Relaxed structures: Sr2Ca4TeSe5

Shear strain was applied to Sr2Ca4TeSe5 between [100] and [010]. The strain is the decrease of the right angle between them, in hundredths of a radian. Indices refer to the conventional cell of the ordered crystal (C2). Only the atoms relaxed in the strained cells.

Sr2Ca4TeSe5 (C2), relaxed in HSE06 (our DFT code):
{"group": "C2", "cell": {"a": 7.514, "b": 13.002, "c": 7.508, "beta": 109.57}, "sites": [["Ca", "4c", 0.2412, 0.0836, 0.7555], ["Ca", "4c", 0.2414, 0.911, 0.2444], ["Se", "2a", 0, 0.0764, 0], ["Se", "2a", 0, 0.4256, 0], ["Se", "2a", 0, 0.7488, 0], ["Se", "2b", 0, 0.2495, 0.5], ["Se", "2b", 0, 0.9234, 0.5], ["Sr", "4c", 0.2436, 0.2556, 0.246], ["Te", "2b", 0, 0.5758, 0.5]]}

Sr2Ca4TeSe5 (C2), relaxed in r2SCAN+D3(BJ) (our DFT code):
{"group": "C2", "cell": {"a": 7.463, "b": 12.914, "c": 7.458, "beta": 109.59}, "sites": [["Ca", "4c", 0.2412, 0.0838, 0.7554], ["Ca", "4c", 0.2414, 0.9108, 0.2442], ["Se", "2a", 0, 0.0762, 0], ["Se", "2a", 0, 0.426, 0], ["Se", "2a", 0, 0.7485, 0], ["Se", "2b", 0, 0.2496, 0.5], ["Se", "2b", 0, 0.9236, 0.5], ["Sr", "4c", 0.2434, 0.2556, 0.2457], ["Te", "2b", 0, 0.5757, 0.5]]}

Sr2Ca4TeSe5 (C2), relaxed in vdW-DF-C09 (SIESTA):
{"group": "C2", "cell": {"a": 7.437, "b": 12.867, "c": 7.431, "beta": 109.6}, "sites": [["Ca", "4c", 0.2409, 0.084, 0.7552], ["Ca", "4c", 0.2414, 0.9106, 0.2441], ["Se", "2a", 0, 0.0761, 0], ["Se", "2a", 0, 0.4264, 0], ["Se", "2a", 0, 0.7481, 0], ["Se", "2b", 0, 0.2496, 0.5], ["Se", "2b", 0, 0.9236, 0.5], ["Sr", "4c", 0.2434, 0.2557, 0.2457], ["Te", "2b", 0, 0.5757, 0.5]]}

Sr2Ca4TeSe5 (C2), +1.12% shear strain between [100] and [010], relaxed in HSE06 (our DFT code):
12
Lattice="3.7207 -6.48 0.0004 -3.7935 -6.5221 -0.0004 2.5159 0.0141 -7.0744" pbc="T T T"
Ca 2.387 -8.653 -7.039
Sr -1.239 -6.436 -7.047
Ca 2.541 -4.394 -7.031
Se -0.04 -8.758 -5.305
Se 3.731 -6.495 -5.304
Se -0.016 -4.218 -5.309
Ca 1.146 -10.901 -3.574
Sr 1.184 -6.42 -3.566
Ca 1.325 -2.155 -3.578
Te 2.46 -8.752 -1.768
Se -1.286 -6.514 -1.769
Se 2.483 -4.232 -1.77

Sr2Ca4TeSe5 (C2), +1.12% shear strain between [100] and [010], relaxed in PBEsol (our DFT code):
12
Lattice="3.6747 -6.3989 0 -3.7466 -6.4404 0 2.4855 0.0139 -6.9872" pbc="T T T"
Ca 2.358 -8.54 -6.953
Sr -1.223 -6.355 -6.957
Ca 2.51 -4.343 -6.942
Se -0.039 -8.65 -5.24
Se 3.685 -6.422 -5.239
Se -0.015 -4.157 -5.243
Ca 1.132 -10.769 -3.532
Sr 1.169 -6.339 -3.524
Ca 1.31 -2.124 -3.533
Te 2.429 -8.645 -1.747
Se -1.27 -6.431 -1.747
Se 2.452 -4.177 -1.748

Sr2Ca4TeSe5 (C2), +1.12% shear strain between [100] and [010], relaxed in r2SCAN (our DFT code):
12
Lattice="3.7194 -6.4781 0 -3.7922 -6.5202 0 2.5158 0.0141 -7.0722" pbc="T T T"
Ca 2.387 -8.65 -7.036
Sr -1.237 -6.434 -7.043
Ca 2.541 -4.393 -7.028
Se -0.039 -8.758 -5.303
Se 3.73 -6.493 -5.302
Se -0.015 -4.214 -5.307
Ca 1.146 -10.898 -3.573
Sr 1.184 -6.418 -3.566
Ca 1.325 -2.154 -3.577
Te 2.459 -8.751 -1.768
Se -1.285 -6.513 -1.768
Se 2.483 -4.229 -1.769

Sr2Ca4TeSe5 (C2), +1.12% shear strain between [100] and [010], relaxed in vdW-DF-C09 (SIESTA):
12
Lattice="3.6826 -6.413 -0.0006 -3.7546 -6.4547 0.0006 2.492 0.014 -7.0013" pbc="T T T"
Ca 2.364 -8.557 -6.967
Sr -1.224 -6.369 -6.97
Ca 2.516 -4.354 -6.957
Se -0.038 -8.672 -5.25
Se -0.014 -4.165 -5.254
Se 3.693 -6.437 -5.25
Ca 1.135 -10.793 -3.54
Sr 1.172 -6.352 -3.531
Ca 1.315 -2.128 -3.539
Te 2.435 -8.663 -1.751
Se -1.273 -6.446 -1.751
Se 2.459 -4.186 -1.752

Sr2Ca4TeSe5 (C2), +2.25% shear strain between [100] and [010], relaxed in HSE06 (our DFT code):
12
Lattice="3.684 -6.4588 0.0004 -3.8302 -6.5433 -0.0004 2.5159 0.0283 -7.0744" pbc="T T T"
Ca 2.338 -8.64 -7.041
Sr -1.275 -6.444 -7.047
Ca 2.515 -4.38 -7.027
Se -0.088 -8.758 -5.305
Se 3.696 -6.473 -5.302
Se -0.041 -4.218 -5.312
Ca 1.083 -10.893 -3.57
Sr 1.148 -6.411 -3.566
Ca 1.313 -2.147 -3.581
Te 2.411 -8.737 -1.768
Se -1.322 -6.521 -1.769
Se 2.458 -4.218 -1.771

Sr2Ca4TeSe5 (C2), +2.25% shear strain between [100] and [010], relaxed in PBEsol (our DFT code):
12
Lattice="3.6385 -6.3779 0 -3.7829 -6.4614 0 2.4855 0.028 -6.9872" pbc="T T T"
Ca 2.309 -8.527 -6.956
Sr -1.259 -6.363 -6.957
Ca 2.485 -4.33 -6.938
Se -0.086 -8.65 -5.239
Se 3.65 -6.4 -5.237
Se -0.04 -4.157 -5.246
Ca 1.07 -10.761 -3.529
Sr 1.134 -6.33 -3.524
Ca 1.298 -2.116 -3.535
Te 2.382 -8.632 -1.746
Se -1.306 -6.438 -1.748
Se 2.428 -4.163 -1.749

Sr2Ca4TeSe5 (C2), +2.25% shear strain between [100] and [010], relaxed in r2SCAN (our DFT code):
12
Lattice="3.6827 -6.4569 0 -3.8289 -6.5414 0 2.5158 0.0283 -7.0722" pbc="T T T"
Ca 2.338 -8.637 -7.039
Sr -1.274 -6.443 -7.043
Ca 2.515 -4.38 -7.025
Se -0.088 -8.758 -5.303
Se 3.695 -6.472 -5.301
Se -0.04 -4.214 -5.31
Ca 1.083 -10.891 -3.569
Sr 1.148 -6.409 -3.566
Ca 1.313 -2.145 -3.58
Te 2.41 -8.737 -1.767
Se -1.322 -6.52 -1.769
Se 2.458 -4.215 -1.771

Sr2Ca4TeSe5 (C2), +2.25% shear strain between [100] and [010], relaxed in vdW-DF-C09 (SIESTA):
12
Lattice="3.6462 -6.392 -0.0006 -3.791 -6.4757 0.0006 2.492 0.028 -7.0013" pbc="T T T"
Ca 2.315 -8.545 -6.969
Sr -1.26 -6.377 -6.971
Ca 2.49 -4.34 -6.953
Se -0.039 -4.165 -5.256
Se -0.087 -8.672 -5.25
Se 3.659 -6.416 -5.248
Ca 1.074 -10.785 -3.536
Sr 1.136 -6.344 -3.531
Ca 1.303 -2.12 -3.541
Te 2.387 -8.649 -1.751
Se -1.309 -6.453 -1.751
Se 2.434 -4.172 -1.753

Sr2Ca4TeSe5 (C2), +3.38% shear strain between [100] and [010], relaxed in HSE06 (our DFT code):
12
Lattice="3.6472 -6.4375 0.0004 -3.8669 -6.5645 -0.0004 2.5159 0.0425 -7.0744" pbc="T T T"
Ca 2.288 -8.628 -7.044
Sr -1.311 -6.453 -7.047
Ca 2.489 -4.367 -7.023
Se -0.137 -8.758 -5.304
Se 3.66 -6.452 -5.3
Se -0.065 -4.218 -5.315
Ca 1.021 -10.885 -3.567
Sr 1.112 -6.403 -3.566
Ca 1.301 -2.138 -3.583
Te 2.363 -8.723 -1.767
Se -1.359 -6.528 -1.77
Se 2.434 -4.204 -1.772

Sr2Ca4TeSe5 (C2), +3.38% shear strain between [100] and [010], relaxed in PBEsol (our DFT code):
12
Lattice="3.6022 -6.3569 0 -3.8192 -6.4823 0 2.4855 0.042 -6.9872" pbc="T T T"
Ca 2.26 -8.515 -6.958
Sr -1.295 -6.371 -6.957
Ca 2.459 -4.316 -6.935
Se -0.134 -8.65 -5.239
Se 3.615 -6.379 -5.236
Se -0.064 -4.157 -5.248
Ca 1.008 -10.753 -3.525
Sr 1.098 -6.322 -3.524
Ca 1.286 -2.108 -3.537
Se 2.403 -4.149 -1.75
Te 2.334 -8.618 -1.746
Se -1.342 -6.445 -1.748

Sr2Ca4TeSe5 (C2), +3.38% shear strain between [100] and [010], relaxed in r2SCAN (our DFT code):
12
Lattice="3.646 -6.4357 0 -3.8656 -6.5627 0 2.5158 0.0425 -7.0722" pbc="T T T"
Ca 2.288 -8.625 -7.042
Sr -1.31 -6.451 -7.043
Ca 2.489 -4.366 -7.021
Se -0.136 -8.758 -5.302
Se 3.66 -6.45 -5.299
Se -0.064 -4.214 -5.313
Ca 1.021 -10.883 -3.566
Sr 1.112 -6.401 -3.566
Ca 1.3 -2.137 -3.582
Te 2.362 -8.723 -1.767
Se -1.359 -6.527 -1.769
Se 2.433 -4.2 -1.772

Sr2Ca4TeSe5 (C2), +3.38% shear strain between [100] and [010], relaxed in r2SCAN+D3(BJ) (our DFT code):
12
Lattice="3.6223 -6.3941 -0.0001 -3.8405 -6.5203 0.0002 2.4998 0.0423 -7.0265" pbc="T T T"
Ca 2.273 -8.566 -6.997
Sr -1.302 -6.409 -6.996
Ca 2.473 -4.34 -6.976
Se -0.135 -8.702 -5.268
Se 3.636 -6.412 -5.265
Se -0.064 -4.184 -5.278
Ca 1.292 -2.121 -3.558
Ca 1.015 -10.815 -3.544
Sr 1.104 -6.36 -3.544
Te 2.347 -8.667 -1.756
Se -1.35 -6.484 -1.758
Se 2.418 -4.173 -1.76

Sr2Ca4TeSe5 (C2), +3.38% shear strain between [100] and [010], relaxed in vdW-DF-C09 (SIESTA):
12
Lattice="3.6099 -6.371 -0.0005 -3.8273 -6.4967 0.0006 2.492 0.0421 -7.0013" pbc="T T T"
Ca 2.266 -8.532 -6.972
Sr -1.297 -6.385 -6.971
Ca 2.464 -4.326 -6.95
Se -0.063 -4.165 -5.259
Se -0.135 -8.672 -5.249
Se 3.623 -6.395 -5.246
Ca 1.012 -10.777 -3.533
Sr 1.101 -6.336 -3.531
Ca 1.291 -2.111 -3.543
Te 2.339 -8.635 -1.751
Se -1.346 -6.461 -1.751
Se 2.411 -4.158 -1.754
